Computed properties of Ta3WMo3 (R3m)

The starting structure is that of Ta (Im-3m), with 1/7 of the Ta replaced by W and 3/7 of the Ta replaced by Mo in one ordered arrangement.

The geometry is from PBEsol (VASP, 450 eV cutoff) under symmetry constraints. Values from the machine-learned potential PET-OMat-S follow a separate relaxation.

Computing times, on virtual CPUs of a shared server
Method | k-points | One run
PBEsol (VASP) | 10×10×10 | 2.1 min on 2 CPUs
PET-OMat-S | n/a | under 1 s on 1 CPU
One run is the wall time to compute the 7-atom cell from scratch, at fixed geometry with those k-points, plus any analysis of its bands, orbitals and charges, which differs between methods.

The density of states is a broadened average over interpolated bands, and can be 20% or more from the value at the Fermi level itself. A review of the runs doubts the density of states from PBEsol (VASP), as the k-mesh, or the interpolation on it, may be too coarse. A review of the runs doubts the density of states, as the average over energy may be far from the value at the Fermi level itself, and can even change the other way.

The crystal is trigonal, R3m (No. 160, hexagonal axes), with a = 4.501 Å, c = 19.454 Å. Its sites are Mo 3a (0, 0, 0.4280), 3a (0, 0, 0.8561), 3a (0, 0, 0.2862); Ta 3a (0, 0, 0.9974), 3a (0, 0, 0.7181), 3a (0, 0, 0.5701); W 3a (0, 0, 0.1441).

At 0 K, PET-OMat-S finds no imaginary vibration in a supercell of 56 atoms.

Method | Formation energy (eV/atom) | Volume per atom (Å³) | Bulk modulus (GPa) | Density of states at E_F (states/eV per atom)
PBEsol | −0.145 | 16.25 | n/a | 0.48
PET-OMat-S | −0.138 | 16.75 | 234 | n/a

It has no band gap in PBEsol, and the states at the Fermi level are mainly Mo d and Ta d.